Computed properties of TiRh4Al3 (I4/mmm)

TiRh4Al3 was modelled from TiRu4Al3 (I4/mmm) by replacing Ru by Rh.

r2SCAN: meta-GGA DFT, gave the structure
HSE06: hybrid DFT, relaxed for itself
PBEsol: plane-wave DFT, relaxed for itself
MACE-MPA-0: machine-learned potential, relaxed for itself

Computing times, on virtual CPUs of a shared AMD EPYC server
Method | k-points | One run
r2SCAN | 9×9×9 | 41 s on 1 CPU
PBEsol | 9×9×9 | 29 s on 1 CPU
r2SCAN+SOC | 9×9×9 | 1.7 min on 4 CPUs
HSE06 | 7×7×7 | 30 s on 6 CPUs
MACE-MPA-0 | n/a | under 1 s on 1 CPU
One run is the wall time to compute the 8-atom cell from scratch, at fixed geometry with those k-points, plus any analysis of its bands, orbitals and charges, which differs between methods.

HSE06 tends to make a metal's bands too wide and its moments too large, so a GGA is often nearer to measurement. The density of states is a broadened average over interpolated bands, and can be 20% or more from the value at the Fermi level itself.

Formation energy (eV/atom): r2SCAN gives −1.113, HSE06 gives −1.290, PBEsol gives −1.036, MACE-MPA-0 gives −1.054
Volume per atom (Å³): r2SCAN gives 13.61, HSE06 gives 13.48, PBEsol gives 13.49, MACE-MPA-0 gives 13.88
Bulk modulus (GPa): PBEsol gives 213, MACE-MPA-0 gives 203
Density of states at E_F (states/eV per atom): r2SCAN gives 0.58, HSE06 gives 0.41, PBEsol gives 0.62
Highest phonon at Γ (cm⁻¹): r2SCAN gives 375, HSE06 gives 376, PBEsol gives 373, MACE-MPA-0 gives 347

It has no band gap in r2SCAN, and the states at the Fermi level are mainly Rh d and Ti d. It has none in HSE06 either.

At 0 K, r2SCAN finds no imaginary vibration at the zone centre.

Tetragonal, I4/mmm (No. 139), with a = 4.258 Å, c = 12.015 Å
Al 2b (0, 0, 1/2), 4e (0, 0, 0.2518)
Ti 2a (0, 0, 0)
Rh 8g (0, 1/2, 0.1263)